Relaxed structures: CsAlSe2

Films of CsAlSe2 with (110) faces were cut to different thicknesses. Each has the bulk's composition, and bare surfaces. Indices refer to the conventional cell of the ordered crystal (Ama2). The in-plane lattice was held at the bulk's, and all atoms relaxed.

CsAlSe2 (Ama2), relaxed in PBEsol:
{"group": "Ama2", "cell": {"a": 6.093, "b": 12.826, "c": 7.61}, "sites": [["Al", "4a", 0, 0, 0.386], ["Cs", "4b", 0.25, 0.1853, 0.0084], ["Se", "4b", 0.25, 0.109, 0.5443], ["Se", "4b", 0.25, 0.4034, 0.7044]]}

The (110) surface of CsAlSe2 (Ama2), 8.3 Å film, relaxed in HSE06:
24
Lattice="7.8185 0 0 0 14.5372 0 0 0 20.1916" pbc="T T F"
Se 1.987 7.83 6.31
Se 3.704 0.727 6.641
Cs 0.056 1.529 6.9
Al 1.162 6.285 7.645
Cs 7.783 10.307 7.598
Al 4.423 13.472 7.715
Se 2.147 4.219 8.143
Se 3.664 11.308 8.151
Se 6.297 13.616 9.174
Se 7.439 6.553 9.414
Cs 3.966 7.37 9.747
Al 0.805 4.592 10.096
Al 4.955 11.861 10.096
Cs 3.966 1.814 10.444
Se 7.439 2.631 10.778
Se 6.297 10.105 11.018
Se 2.147 4.965 12.049
Se 3.664 12.414 12.04
Al 1.162 2.899 12.547
Al 4.423 10.249 12.477
Cs 7.783 13.414 12.594
Cs 0.056 7.655 13.292
Se 3.704 8.457 13.551
Se 1.987 1.354 13.882

The (110) surface of CsAlSe2 (Ama2), 8.3 Å film, relaxed in PBEsol:
24
Lattice="7.6097 0 0 0 14.1993 0 0 0 20.1916" pbc="T T F"
Se 2.042 7.744 6.348
Se 3.561 0.787 6.675
Cs 7.576 1.549 6.974
Al 1.198 6.176 7.654
Cs 7.475 10.031 7.65
Al 4.271 13.159 7.712
Se 2.184 4.1 8.139
Se 3.505 10.987 8.153
Se 6.163 13.313 9.16
Se 7.271 6.466 9.439
Cs 3.841 7.242 9.791
Al 0.843 4.485 10.096
Al 4.788 11.585 10.096
Cs 3.841 1.729 10.401
Se 7.271 2.505 10.752
Se 6.163 9.857 11.032
Se 3.505 12.183 12.038
Se 2.184 4.87 12.053
Al 1.198 2.795 12.538
Al 4.271 10.011 12.48
Cs 7.475 13.139 12.541
Cs 7.576 7.422 13.217
Se 3.561 8.184 13.517
Se 2.042 1.227 13.843

The (110) surface of CsAlSe2 (Ama2), 8.3 Å film, relaxed in r2SCAN:
24
Lattice="7.7216 0 0 0 14.4823 0 0 0 20.1916" pbc="T T F"
Se 1.99 7.778 6.271
Se 3.627 0.687 6.63
Cs 7.696 1.558 6.899
Al 1.182 6.242 7.625
Cs 7.634 10.226 7.581
Al 4.362 13.383 7.7
Se 2.178 4.186 8.143
Se 3.604 11.219 8.164
Se 6.247 13.55 9.148
Se 7.378 6.54 9.411
Cs 3.899 7.402 9.762
Al 0.84 4.575 10.096
Al 4.899 11.816 10.096
Cs 3.899 1.747 10.43
Se 7.378 2.609 10.78
Se 6.247 10.082 11.044
Se 2.178 4.963 12.049
Se 3.604 12.413 12.027
Al 4.362 10.248 12.491
Al 1.182 2.907 12.567
Cs 7.634 13.406 12.611
Cs 7.696 7.591 13.292
Se 3.627 8.462 13.562
Se 1.99 1.372 13.92

The (110) surface of CsAlSe2 (Ama2), 11.0 Å film, relaxed in HSE06 (doubtful: the cells may differ in a second way, such as a distortion that only some of them made, so their differences needn't come from the stated change):
32
Lattice="7.8185 0 0 0 14.5372 0 0 0 22.9432" pbc="T T F"
Se 1.835 8.096 6.038
Se 3.891 0.559 6.783
Cs 0.26 1.276 6.952
Al 1.08 6.399 7.228
Se 2.223 4.402 7.703
Cs 7.66 10.247 7.887
Al 4.414 13.38 8.083
Se 3.379 11.374 8.688
Se 7.285 6.471 8.946
Cs 3.894 7.647 9.254
Se 6.274 13.44 9.53
Al 0.875 4.676 9.665
Cs 4.145 2.275 10.107
Se 7.737 2.623 10.389
Al 4.862 11.765 10.541
Se 6.077 9.864 11.315
Se 2.167 5.25 11.629
Al 0.953 3.349 12.402
Se 3.828 12.491 12.555
Cs 0.235 12.839 12.836
Al 4.784 10.439 13.278
Se 2.365 1.674 13.413
Cs 7.803 7.468 13.689
Se 3.376 8.643 13.998
Se 7.288 3.74 14.256
Al 0.505 1.734 14.86
Cs 3.751 4.868 15.056
Se 6.132 10.712 15.24
Al 4.989 8.715 15.715
Cs 4.169 13.839 15.991
Se 7.8 0.018 16.161
Se 5.745 7.019 16.905

The (110) surface of CsAlSe2 (Ama2), 11.0 Å film, relaxed in PBEsol (doubtful: the cells may differ in a second way, such as a distortion that only some of them made, so their differences needn't come from the stated change):
32
Lattice="7.6097 0 0 0 14.1993 0 0 0 22.9432" pbc="T T F"
Se 1.921 7.977 6.158
Se 3.721 0.673 6.797
Cs 0.134 1.317 7.014
Al 1.118 6.274 7.319
Se 2.228 4.246 7.77
Cs 7.35 9.995 7.862
Al 4.266 13.115 8.043
Se 3.261 11.079 8.629
Se 7.117 6.389 9.053
Cs 3.747 7.487 9.44
Se 6.151 13.198 9.472
Al 0.882 4.547 9.731
Cs 3.979 2.13 10.2
Se 7.516 2.493 10.449
Al 4.736 11.521 10.48
Se 6.003 9.651 11.256
Se 2.198 5.113 11.688
Al 0.931 3.243 12.463
Se 3.711 12.27 12.494
Cs 0.174 12.633 12.744
Al 4.687 10.216 13.213
Se 2.346 1.565 13.471
Cs 7.552 7.276 13.503
Se 3.312 8.374 13.89
Se 7.066 3.684 14.315
Al 0.461 1.648 14.901
Cs 3.546 4.768 15.081
Se 6.033 10.517 15.173
Al 4.923 8.489 15.625
Cs 3.939 13.446 15.929
Se 7.526 14.09 16.146
Se 5.726 6.786 16.785

The (110) surface of CsAlSe2 (Ama2), 11.0 Å film, relaxed in r2SCAN (doubtful: the cells may differ in a second way, such as a distortion that only some of them made, so their differences needn't come from the stated change):
32
Lattice="7.7216 0 0 0 14.4823 0 0 0 22.9432" pbc="T T F"
Se 1.918 8.02 6.124
Se 3.741 0.557 6.734
Cs 0.118 1.318 6.927
Al 1.144 6.334 7.314
Se 2.26 4.319 7.762
Cs 7.462 10.161 7.782
Al 4.297 13.32 8.013
Se 3.28 11.32 8.674
Se 7.253 6.426 9.047
Se 6.204 13.408 9.405
Cs 3.826 7.631 9.462
Al 0.92 4.593 9.723
Cs 4.074 2.12 10.203
Se 7.681 2.535 10.443
Al 4.811 11.759 10.476
Se 6.084 9.901 11.257
Se 2.223 5.156 11.686
Al 0.95 3.298 12.467
Se 3.821 12.523 12.5
Cs 0.213 12.938 12.741
Al 4.78 10.464 13.221
Se 2.343 1.649 13.538
Cs 7.687 7.427 13.481
Se 3.393 8.632 13.897
Se 7.141 3.737 14.269
Al 0.437 1.737 14.93
Cs 3.601 4.897 15.161
Se 6.121 10.738 15.181
Al 5.005 8.724 15.629
Cs 3.979 13.739 16.016
Se 7.602 0.018 16.209
Se 5.779 7.037 16.819

The (110) surface of CsAlSe2 (Ama2), 13.8 Å film, relaxed in HSE06:
40
Lattice="7.8185 0 0 0 14.5372 0 0 0 25.6948" pbc="T T F"
Se 1.762 7.859 6.339
Se 3.584 0.701 6.617
Cs 0.008 1.503 6.878
Cs 7.723 10.502 7.512
Al 1.017 6.269 7.675
Al 4.301 13.483 7.754
Se 2.102 4.222 8.044
Se 3.498 11.353 8.273
Se 6.208 13.637 9.145
Se 7.341 6.389 9.489
Cs 3.936 7.609 9.53
Al 0.88 4.504 10.085
Al 4.912 11.865 10.152
Cs 4.024 2.008 10.331
Se 7.626 2.546 10.912
Se 6.339 10.114 10.899
Se 2.36 5.008 11.912
Se 3.8 12.471 12.163
Cs 0.118 13.412 12.495
Al 1.025 3.254 12.847
Al 4.991 10.522 12.847
Cs 0.118 7.632 13.2
Se 3.8 8.573 13.531
Se 2.36 1.5 13.782
Se 7.626 3.962 14.783
Se 6.339 10.931 14.796
Cs 4.024 4.499 15.364
Al 4.912 9.18 15.542
Al 0.88 2.004 15.61
Se 7.341 0.119 16.206
Cs 3.936 13.436 16.165
Se 6.208 7.408 16.55
Se 3.498 9.692 17.422
Se 2.102 2.286 17.651
Al 4.301 7.562 17.941
Al 1.017 0.239 18.02
Cs 7.723 10.543 18.183
Cs 0.008 5.004 18.817
Se 3.584 5.807 19.078
Se 1.762 13.186 19.356

The (110) surface of CsAlSe2 (Ama2), 13.8 Å film, relaxed in PBEsol:
40
Lattice="7.6097 0 0 0 14.1993 0 0 0 25.6948" pbc="T T F"
Se 1.913 7.778 6.382
Se 3.46 0.815 6.728
Cs 7.495 1.575 6.996
Cs 7.41 10.171 7.569
Al 1.098 6.184 7.681
Al 4.175 13.204 7.791
Se 2.14 4.116 8.08
Se 3.377 11.052 8.272
Se 6.102 13.347 9.176
Se 7.19 6.375 9.487
Cs 3.785 7.462 9.689
Al 0.879 4.448 10.093
Al 4.771 11.59 10.161
Cs 3.835 1.885 10.393
Se 7.378 2.489 10.896
Se 6.213 9.85 10.922
Se 2.339 4.936 11.947
Se 3.651 12.236 12.164
Cs 0.042 13.13 12.483
Al 0.979 3.178 12.847
Al 4.84 10.278 12.847
Cs 0.042 7.426 13.212
Se 3.651 8.32 13.53
Se 2.339 1.42 13.747
Se 7.378 3.867 14.799
Se 6.213 10.705 14.772
Cs 3.835 4.471 15.301
Al 4.771 8.965 15.534
Al 0.879 1.908 15.601
Cs 3.785 13.093 16.006
Se 7.19 14.18 16.207
Se 6.102 7.209 16.519
Se 3.377 9.503 17.423
Se 2.14 2.24 17.614
Al 4.175 7.351 17.903
Al 1.098 0.172 18.014
Cs 7.41 10.384 18.126
Cs 7.495 4.781 18.698
Se 3.46 5.542 18.967
Se 1.913 12.778 19.313

The (110) surface of CsAlSe2 (Ama2), 13.8 Å film, relaxed in r2SCAN:
40
Lattice="7.7216 0 0 0 14.4823 0 0 0 25.6948" pbc="T T F"
Se 1.813 7.811 6.315
Se 3.491 0.667 6.623
Cs 7.614 1.559 6.895
Cs 7.542 10.388 7.461
Al 1.059 6.232 7.656
Al 4.221 13.402 7.76
Se 2.134 4.186 8.053
Se 3.42 11.274 8.308
Se 6.148 13.573 9.128
Se 7.283 6.391 9.473
Cs 3.851 7.611 9.633
Al 0.898 4.494 10.08
Al 4.863 11.811 10.158
Cs 3.933 1.913 10.362
Se 7.533 2.537 10.906
Se 6.313 10.078 10.903
Se 2.371 4.991 11.918
Se 3.769 12.439 12.176
Cs 0.093 13.397 12.484
Al 1.026 3.241 12.847
Al 4.964 10.483 12.847
Cs 0.093 7.568 13.211
Se 3.769 8.526 13.518
Se 2.371 1.492 13.777
Se 7.533 3.946 14.788
Se 6.313 10.888 14.791
Cs 3.933 4.57 15.333
Al 4.863 9.154 15.537
Al 0.898 1.989 15.615
Cs 3.851 13.354 16.061
Se 7.283 0.092 16.222
Se 6.148 7.393 16.566
Se 3.42 9.691 17.387
Se 2.134 2.297 17.642
Al 4.221 7.564 17.935
Al 1.059 0.251 18.039
Cs 7.542 10.578 18.234
Cs 7.614 4.924 18.799
Se 3.491 5.816 19.072
Se 1.813 13.154 19.38
